Relaxed structures: Li2TaNbO6

A uniaxial stress strained Li2TaNbO6 along [0001]. Positive strain is tensile. The atoms and the rest of the lattice relaxed, so that the only stress is the imposed one.

Li2TaNbO6 (R3), +1.2% uniaxial strain along [0001], relaxed in PBEsol (Quantum ESPRESSO):
{"group": "R3", "cell": {"a": 5.117, "c": 13.955}, "sites": [["Li", "3a", 0, 0, 0.2137], ["Li", "3a", 0, 0, 0.7175], ["Nb", "3a", 0, 0, 0.9992], ["O", "9b", 0.0102, 0.3807, 0.2654], ["O", "9b", 0.0111, 0.6313, 0.7657], ["Ta", "3a", 0, 0, 0.4999]]}

Li2TaNbO6 (R3), +2.4% uniaxial strain along [0001], relaxed in PBEsol (Quantum ESPRESSO):
{"group": "R3", "cell": {"a": 5.101, "c": 14.12}, "sites": [["Li", "3a", 0, 0, 0.2127], ["Li", "3a", 0, 0, 0.7168], ["Nb", "3a", 0, 0, 0.9992], ["O", "9b", 0.01, 0.3807, 0.2657], ["O", "9b", 0.011, 0.6313, 0.766], ["Ta", "3a", 0, 0, 0.4999]]}

Li2TaNbO6 (R3), +3.6% uniaxial strain along [0001], relaxed in PBEsol (Quantum ESPRESSO):
{"group": "R3", "cell": {"a": 5.085, "c": 14.286}, "sites": [["Li", "3a", 0, 0, 0.2836], ["Li", "3a", 0, 0, 0.7881], ["Nb", "3a", 0, 0, 0.0009], ["O", "9b", 0.0462, 0.7021, 0.5671], ["O", "9b", 0.0473, 0.343, 0.0675], ["Ta", "3a", 0, 0, 0.5001]]}

Li2TaNbO6 (R3), +3.6% uniaxial strain along [0001], other dimensions held, relaxed in PBEsol (Quantum ESPRESSO):
{"group": "R3", "cell": {"a": 5.134, "c": 14.286}, "sites": [["Li", "3a", 0, 0, 0.283], ["Li", "3a", 0, 0, 0.7882], ["Nb", "3a", 0, 0, 0.0012], ["O", "9b", 0.0502, 0.7068, 0.567], ["O", "9b", 0.0516, 0.3423, 0.0675], ["Ta", "3a", 0, 0, 0.5004]]}
